Relaxed structures: LiZrPdIn

One point defect at a time was put into LiZrPdIn: Zr-on-Li antisite; Zr-on-Pd antisite. The perfect cell has 32 atoms. Its lattice was held, and the atoms relaxed.

LiZrPdIn (F-43m), relaxed in r2SCAN+D3(BJ):
{"group": "F-43m", "cell": {"a": 6.47}, "sites": [["In", "4c", 0.25, 0.25, 0.25], ["Li", "4a", 0, 0, 0], ["Pd", "4b", 0, 0, 0.5], ["Zr", "4d", 0.25, 0.25, 0.75]]}

A neutral Zr-on-Li antisite in LiZrPdIn (F-43m), 32-atom cell, spin-polarized, relaxed in r2SCAN:
{"group": "F-43m", "cell": {"a": 13.02}, "sites": [["In", "16e", 0.124, 0.124, 0.376], ["In", "16e", 0.1288, 0.1288, 0.8712], ["Li", "4b", 0, 0, 0.5], ["Li", "24g", 0.0005, 0.25, 0.75], ["Pd", "4c", 0.25, 0.25, 0.25], ["Pd", "4d", 0.25, 0.25, 0.75], ["Pd", "24f", 0, 0, 0.2499], ["Zr", "4a", 0, 0, 0], ["Zr", "16e", 0.1235, 0.1235, 0.6235], ["Zr", "16e", 0.128, 0.128, 0.128]]}

A neutral Zr-on-Li antisite in LiZrPdIn (F-43m), 32-atom cell, spin-polarized, relaxed in PBEsol:
{"group": "F-43m", "cell": {"a": 12.917}, "sites": [["In", "16e", 0.1241, 0.1241, 0.3759], ["In", "16e", 0.1286, 0.1286, 0.8714], ["Li", "4b", 0, 0, 0.5], ["Li", "24g", 0.0002, 0.25, 0.75], ["Pd", "4c", 0.25, 0.25, 0.25], ["Pd", "4d", 0.25, 0.25, 0.75], ["Pd", "24f", 0, 0, 0.2497], ["Zr", "4a", 0, 0, 0], ["Zr", "16e", 0.1237, 0.1237, 0.6237], ["Zr", "16e", 0.1277, 0.1277, 0.1277]]}

A neutral Zr-on-Li antisite in LiZrPdIn (F-43m), 32-atom cell, spin-polarized, relaxed in r2SCAN+D3(BJ):
{"group": "F-43m", "cell": {"a": 12.94}, "sites": [["In", "16e", 0.124, 0.124, 0.376], ["In", "16e", 0.1288, 0.1288, 0.8712], ["Li", "4b", 0, 0, 0.5], ["Li", "24g", 0.0005, 0.25, 0.75], ["Pd", "4c", 0.25, 0.25, 0.25], ["Pd", "4d", 0.25, 0.25, 0.75], ["Pd", "24f", 0, 0, 0.2498], ["Zr", "4a", 0, 0, 0], ["Zr", "16e", 0.1235, 0.1235, 0.6235], ["Zr", "16e", 0.1281, 0.1281, 0.1281]]}

A neutral Zr-on-Pd antisite in LiZrPdIn (F-43m), 32-atom cell, spin-polarized, relaxed in r2SCAN:
{"group": "F-43m", "cell": {"a": 13.02}, "sites": [["In", "16e", 0.1226, 0.1226, 0.8774], ["In", "16e", 0.1266, 0.1266, 0.3734], ["Li", "4a", 0, 0, 0], ["Li", "4b", 0, 0, 0.5], ["Li", "24g", 0.0012, 0.25, 0.75], ["Pd", "4c", 0.25, 0.25, 0.25], ["Pd", "24f", 0, 0, 0.2504], ["Zr", "4d", 0.25, 0.25, 0.75], ["Zr", "16e", 0.1197, 0.1197, 0.6197], ["Zr", "16e", 0.1248, 0.1248, 0.1248]]}

A neutral Zr-on-Pd antisite in LiZrPdIn (F-43m), 32-atom cell, spin-polarized, relaxed in PBEsol:
{"group": "F-43m", "cell": {"a": 12.917}, "sites": [["In", "16e", 0.1228, 0.1228, 0.8772], ["In", "16e", 0.1263, 0.1263, 0.3737], ["Li", "4a", 0, 0, 0], ["Li", "4b", 0, 0, 0.5], ["Li", "24g", 0.0008, 0.25, 0.75], ["Pd", "4c", 0.25, 0.25, 0.25], ["Pd", "24f", 0, 0, 0.2502], ["Zr", "4d", 0.25, 0.25, 0.75], ["Zr", "16e", 0.1202, 0.1202, 0.6202], ["Zr", "16e", 0.1247, 0.1247, 0.1247]]}

A neutral Zr-on-Pd antisite in LiZrPdIn (F-43m), 32-atom cell, spin-polarized, relaxed in r2SCAN+D3(BJ):
{"group": "F-43m", "cell": {"a": 12.94}, "sites": [["In", "16e", 0.1226, 0.1226, 0.8774], ["In", "16e", 0.1265, 0.1265, 0.3735], ["Li", "4a", 0, 0, 0], ["Li", "4b", 0, 0, 0.5], ["Li", "24g", 0.001, 0.25, 0.75], ["Pd", "4c", 0.25, 0.25, 0.25], ["Pd", "24f", 0, 0, 0.2504], ["Zr", "4d", 0.25, 0.25, 0.75], ["Zr", "16e", 0.1199, 0.1199, 0.6199], ["Zr", "16e", 0.1248, 0.1248, 0.1248]]}
